Mo3IrN (Pm-3m)

Mo3IrN was derived from Cr3IrN (Pm-3m) by replacing Cr by Mo.

The geometry is from PBEsol (VASP, 520 eV cutoff) under symmetry constraints. Single-point runs followed with the hybrid HSE06 (VASP). Values from the machine-learned potential PET-OMat-S and r2SCAN (VASP) follow a separate relaxation.

Computing times, on virtual CPUs of a shared Intel Xeon server
Method | k-points | One run
PBEsol (VASP) | 10×10×10 | not given
r2SCAN+SOC (VASP) | 10×10×10 | not given
r2SCAN (VASP) | 10×10×10 | not given
r2SCAN-L (VASP) | 10×10×10 | not given
HSE12s (VASP) | 5×5×5 | not given
HSE06 (VASP) | 8×8×8 | not given
PET-OMat-S | n/a | under 1 s on 1 CPU
PBEsol+DMFT (w2dynamics) | 16×16×16 | 11 min on 8 CPUs
One run is the wall time to compute the 5-atom cell from scratch, at fixed geometry with those k-points, plus any analysis of its bands, orbitals and charges, which differs between methods. HSE06 (VASP) takes its exact exchange from every second k-point along each axis. DMFT's k-points and times are for primitive cells, which can have fewer atoms, and one run covers its bands and all the iterations of its loop.

A machine-learned potential finds that this structure, once disturbed, distorts and gains at least 6 meV per atom. HSE06 tends to make a metal's bands too wide and its moments too large, so a GGA is often nearer to measurement. The density of states is a broadened average over interpolated bands, and can be 20% or more from the value at the Fermi level itself.

The crystal is cubic (Pm-3m). Its primitive cell in extended XYZ format, in Å:
5
Lattice="4.0445 0 0 0 4.0445 0 0 0 4.0445" pbc="T T T"
N 2.022 2.022 2.022
Mo 0 2.022 2.022
Mo 2.022 0 2.022
Mo 2.022 2.022 0
Ir 0 0 0

Property | PBEsol | HSE06 | PET-OMat-S | r2SCAN
Formation energy (eV/atom) | −0.321 | n/a | −0.273 | −0.246
Volume per atom (Å³) | 13.23 | n/a | 13.56 | 13.48
Bulk modulus (GPa) | 326 | n/a | 294 | 317
Density of states at E_F (states/eV per atom) | 0.88 | 0.64 | n/a | 0.86
Shear modulus (GPa) | 178 | n/a | 136 | 167
Debye temperature from elasticity (K) | 531 | n/a | 468 | 516
Highest phonon at Γ (cm⁻¹) | 658 | n/a | 630 | 630

It has no band gap in PBEsol, and the states at the Fermi level are mainly Mo d. It has none in HSE06 either. Dynamical mean-field theory (PBEsol+DMFT in w2dynamics; U = 3.7 eV and J = 0.53 eV on Mo d; a static U of 6 eV on N p) describes the paramagnet at 600 K. Such results depend on U and J, and some true Mott insulators stay metals. The paramagnet is a Fermi liquid. It has a mass enhancement of 1.1 and no large unscreened d moment.

At 0 K, PBEsol finds it unstable, with imaginary vibration at the zone centre (down to 87i cm⁻¹).